Computed properties of MgPtAu6 (I4/mmm)

The starting structure is a calculated one from the Alexandria database (agm005786912).

Structure relaxed by r2SCAN in the program VASP. Also run on that structure: RPA@r2SCAN (VASP). Relaxed separately: PBEsol (VASP) and the machine-learned potential MACE-MPA-0.

Computing times, on virtual CPUs of a shared AMD EPYC server
Method | k-points | One run
r2SCAN (VASP) | 9×9×9 | 3.8 min on 2 CPUs
PBEsol (VASP) | 9×9×9 | 3.1 min on 1 CPU
r2SCAN+rVV10 (VASP) | 9×9×9 | 5 min on 2 CPUs
MS0 (VASP) | 9×9×9 | 3.7 min on 2 CPUs
HSE06 (VASP) | 8×8×8 | 52 min on 16 CPUs
RPA@r2SCAN (VASP) | n/a | 4.4 h on 16 CPUs
MACE-MPA-0 | n/a | under 1 s on 1 CPU
One run is the wall time to compute the 8-atom cell from scratch, at fixed geometry with those k-points, plus any analysis of its bands, orbitals and charges, which differs between methods. HSE06 (VASP) takes its exact exchange from every second k-point along each axis. The RPA's time for a cell covers about twenty starts of its program, on the primitive cell and several k-meshes, which count as one run.

The RPA's numerical error is about 5 meV per atom in a crystal with a clear gap and 15 in one without, or at times three times that, so it doesn't resolve smaller differences. The density of states is a broadened average over interpolated bands, and can be 20% or more from the value at the Fermi level itself.

The crystal is tetragonal, I4/mmm (No. 139), with a = 4.058 Å, c = 16.600 Å. Its sites are Mg 2a (0, 0, 0); Pt 2b (0, 0, 1/2); Au 4e (0, 0, 0.2547), 8g (0, 1/2, 0.1202).

Property | r2SCAN | PBEsol | RPA@r2SCAN | MACE-MPA-0
Formation energy (eV/atom) | −0.249 | −0.237 | −0.228 | −0.233
Volume per atom (Å³) | 17.09 | 16.62 | n/a | 17.58
Bulk modulus (GPa) | 150 | 165 | n/a | 130
Density of states at E_F (states/eV per atom) | 0.29 | 0.31 | n/a | n/a
Shear modulus (GPa) | 24 | 29 | n/a | 29
Debye temperature from elasticity (K) | 157 | 171 | n/a | 170

It has no band gap in r2SCAN. It has none in HSE06 either.

At 0 K, MACE-MPA-0 finds no imaginary vibration in a supercell of 32 atoms.